Relaxed structures: Ag2YGaGeO6

Hydrostatic pressure was applied to Ag2YGaGeO6. The atoms and the lattice relaxed at each pressure.

Ag2YGaGeO6 (C2), relaxed in HSE06 (VASP):
{"group": "C2", "cell": {"a": 5.351, "b": 9.333, "c": 6.355, "beta": 100.09}, "sites": [["Ag", "2a", 0, 0.1688, 0], ["Ag", "2a", 0, 0.8497, 0], ["Ga", "2b", 0, 0.3356, 0.5], ["Ge", "2b", 0, 0.9965, 0.5], ["O", "4c", 0.0908, 0.161, 0.3357], ["O", "4c", 0.1348, 0.8513, 0.33], ["O", "4c", 0.1701, 0.4816, 0.3469], ["Y", "2b", 0, 0.6614, 0.5]]}

Ag2YGaGeO6 (C2), at 1.5 GPa, relaxed in HSE06 (VASP):
{"group": "C2", "cell": {"a": 5.328, "b": 9.291, "c": 6.294, "beta": 99.02}, "sites": [["Ag", "2a", 0, 0.1693, 0], ["Ag", "2a", 0, 0.8496, 0], ["Ga", "2b", 0, 0.3357, 0.5], ["Ge", "2b", 0, 0.9965, 0.5], ["O", "4c", 0.0946, 0.1609, 0.3351], ["O", "4c", 0.1394, 0.8515, 0.3295], ["O", "4c", 0.1731, 0.4815, 0.3442], ["Y", "2b", 0, 0.6611, 0.5]]}

Ag2YGaGeO6 (C2), at 1.5 GPa, relaxed in PBEsol (VASP):
{"group": "C2", "cell": {"a": 5.325, "b": 9.283, "c": 6.229, "beta": 99.01}, "sites": [["Ag", "2a", 0, 0.1677, 0], ["Ag", "2a", 0, 0.848, 0], ["Ga", "2b", 0, 0.3365, 0.5], ["Ge", "2b", 0, 0.9966, 0.5], ["O", "4c", 0.0948, 0.1621, 0.3328], ["O", "4c", 0.1407, 0.8513, 0.3271], ["O", "4c", 0.1721, 0.4818, 0.34], ["Y", "2b", 0, 0.6608, 0.5]]}

Ag2YGaGeO6 (C2), at 1.5 GPa, relaxed in r2SCAN (VASP):
{"group": "C2", "cell": {"a": 5.328, "b": 9.283, "c": 6.225, "beta": 97.15}, "sites": [["Ag", "2a", 0, 0.1691, 0], ["Ag", "2a", 0, 0.8496, 0], ["Ga", "2b", 0, 0.3357, 0.5], ["Ge", "2b", 0, 0.9964, 0.5], ["O", "4c", 0.1007, 0.1612, 0.3338], ["O", "4c", 0.1477, 0.8521, 0.328], ["O", "4c", 0.1787, 0.4809, 0.34], ["Y", "2b", 0, 0.6608, 0.5]]}

Ag2YGaGeO6 (C2), at 3 GPa, relaxed in HSE06 (VASP):
{"group": "C2", "cell": {"a": 5.307, "b": 9.249, "c": 6.214, "beta": 97.16}, "sites": [["Ag", "2a", 0, 0.1698, 0], ["Ag", "2a", 0, 0.8497, 0], ["Ga", "2b", 0, 0.3357, 0.5], ["Ge", "2b", 0, 0.9963, 0.5], ["O", "4c", 0.1013, 0.1608, 0.3343], ["O", "4c", 0.1466, 0.8518, 0.3285], ["O", "4c", 0.1787, 0.4813, 0.3411], ["Y", "2b", 0, 0.6609, 0.5]]}

Ag2YGaGeO6 (C2), at 3 GPa, relaxed in PBEsol (VASP):
{"group": "C2", "cell": {"a": 5.304, "b": 9.238, "c": 6.136, "beta": 96.68}, "sites": [["Ag", "2a", 0, 0.1681, 0], ["Ag", "2a", 0, 0.8477, 0], ["Ga", "2b", 0, 0.3365, 0.5], ["Ge", "2b", 0, 0.9965, 0.5], ["O", "4c", 0.1033, 0.162, 0.3317], ["O", "4c", 0.1495, 0.8517, 0.3256], ["O", "4c", 0.1795, 0.4816, 0.3366], ["Y", "2b", 0, 0.6607, 0.5]]}

Ag2YGaGeO6 (C2), at 3 GPa, relaxed in r2SCAN (VASP):
{"group": "C2", "cell": {"a": 5.307, "b": 9.243, "c": 6.126, "beta": 94.5}, "sites": [["Ag", "2a", 0, 0.1695, 0], ["Ag", "2a", 0, 0.8494, 0], ["Ga", "2b", 0, 0.3357, 0.5], ["Ge", "2b", 0, 0.9962, 0.5], ["O", "4c", 0.1102, 0.161, 0.3324], ["O", "4c", 0.1574, 0.8524, 0.3262], ["O", "4c", 0.187, 0.4808, 0.3362], ["Y", "2b", 0, 0.6607, 0.5]]}

Ag2YGaGeO6 (C2), at 6 GPa, relaxed in HSE06 (VASP):
{"group": "C2", "cell": {"a": 5.266, "b": 9.176, "c": 5.988, "beta": 90.4}, "sites": [["Ag", "2a", 0, 0.1713, 0], ["Ag", "2a", 0, 0.8507, 0], ["Ga", "2b", 0, 0.3351, 0.5], ["Ge", "2b", 0, 0.9959, 0.5], ["O", "4c", 0.1252, 0.1601, 0.3298], ["O", "4c", 0.1707, 0.8522, 0.3238], ["O", "4c", 0.2, 0.4807, 0.3326], ["Y", "2b", 0, 0.6607, 0.5]]}

Ag2YGaGeO6 (C2), at 6 GPa, relaxed in PBEsol (VASP):
{"group": "C2", "cell": {"a": 5.263, "b": 9.172, "c": 5.891, "beta": 90.66}, "sites": [["Ag", "2a", 0, 0.1526, 0], ["Ag", "2a", 0, 0.8317, 0], ["Ga", "2b", 0, 0.6639, 0.5], ["Ge", "2b", 0, 0.0037, 0.5], ["O", "4c", 0.1296, 0.8386, 0.674], ["O", "4c", 0.1755, 0.1473, 0.6805], ["O", "4c", 0.2027, 0.5187, 0.6729], ["Y", "2b", 0, 0.3388, 0.5]]}

Ag2YGaGeO6 (C2), at 6 GPa, relaxed in r2SCAN (VASP):
{"group": "C2", "cell": {"a": 5.267, "b": 9.183, "c": 5.905, "beta": 92.79}, "sites": [["Ag", "2a", 0, 0.1501, 0], ["Ag", "2a", 0, 0.8294, 0], ["Ga", "2b", 0, 0.665, 0.5], ["Ge", "2b", 0, 0.004, 0.5], ["O", "4c", 0.1359, 0.8397, 0.6741], ["O", "4c", 0.1833, 0.1471, 0.6794], ["O", "4c", 0.2102, 0.5195, 0.6731], ["Y", "2b", 0, 0.339, 0.5]]}
